Relaxed structures: Ta4CN2

The amount of O in Ta4CN2 was varied, by putting it in place of one N atom in cells of 35 and 14 atoms. In each cell the atoms and the lattice relaxed.

O substituting for N in Ta4CN2 (I4/mmm), 10% O, relaxed in r2SCAN (VASP):
{"group": "I-4", "cell": {"a": 9.875, "c": 8.633}, "sites": [["C", "2c", 0, 0.5, 0.25], ["C", "8g", 0.0993, 0.8, 0.7476], ["N", "2a", 0, 0, 0], ["N", "8g", 0.0983, 0.2985, 0.5011], ["N", "8g", 0.0987, 0.2989, 0.9995], ["O", "2b", 0, 0, 0.5], ["Ta", "4e", 0, 0, 0.2427], ["Ta", "4f", 0, 0.5, 0.0021], ["Ta", "8g", 0.0991, 0.2981, 0.2521], ["Ta", "8g", 0.101, 0.2972, 0.7487], ["Ta", "8g", 0.101, 0.796, 0.0004], ["Ta", "8g", 0.1037, 0.792, 0.4945]]}

O substituting for N in Ta4CN2 (I4/mmm), 10% O, relaxed in PBE (VASP):
{"group": "I-4", "cell": {"a": 9.904, "c": 8.683}, "sites": [["C", "2c", 0, 0.5, 0.25], ["C", "8g", 0.0996, 0.8, 0.748], ["N", "2a", 0, 0, 0], ["N", "8g", 0.0982, 0.2988, 0.5006], ["N", "8g", 0.0982, 0.2989, 0.9997], ["O", "2b", 0, 0, 0.5], ["Ta", "4e", 0, 0, 0.2433], ["Ta", "4f", 0, 0.5, 0.0033], ["Ta", "8g", 0.0983, 0.2982, 0.252], ["Ta", "8g", 0.1005, 0.2978, 0.7486], ["Ta", "8g", 0.1014, 0.7966, 0.9973], ["Ta", "8g", 0.1043, 0.7921, 0.4986]]}

O substituting for N in Ta4CN2 (I4/mmm), 25% O, relaxed in r2SCAN (VASP):
14
Lattice="2.2057 -2.2057 4.3204 -2.2057 2.2057 4.3204 -4.4292 -4.4292 0" pbc="T T T"
C -0.008 -0.008 0
Ta -2.223 -2.301 2.118
Ta -4.342 -4.421 2.203
N -2.219 -4.425 2.16
N -4.425 -2.219 2.16
N -0.004 -2.21 2.16
O -2.21 -0.004 2.16
Ta -4.425 -2.219 4.273
C -2.207 -2.207 4.32
Ta -0.004 -2.21 4.258
Ta -2.219 -4.425 4.368
Ta -2.21 -0.004 4.383
Ta -4.421 -4.342 6.438
Ta -2.301 -2.223 6.523

O substituting for N in Ta4CN2 (I4/mmm), 25% O, relaxed in PBE (VASP):
14
Lattice="2.2123 -2.2123 4.3472 -2.2123 2.2123 4.3472 -4.4452 -4.4452 0" pbc="T T T"
C -0.007 -0.007 0
Ta -4.36 -4.442 2.176
N -2.228 -4.44 2.174
Ta -2.226 -2.308 2.171
N -4.44 -2.228 2.174
N -0.005 -2.217 2.174
O -2.217 -0.005 2.174
Ta -4.44 -2.228 4.295
C -2.215 -2.215 4.347
Ta -0.005 -2.217 4.285
Ta -2.228 -4.44 4.399
Ta -2.217 -0.005 4.409
Ta -4.442 -4.36 6.518
Ta -2.308 -2.226 6.524
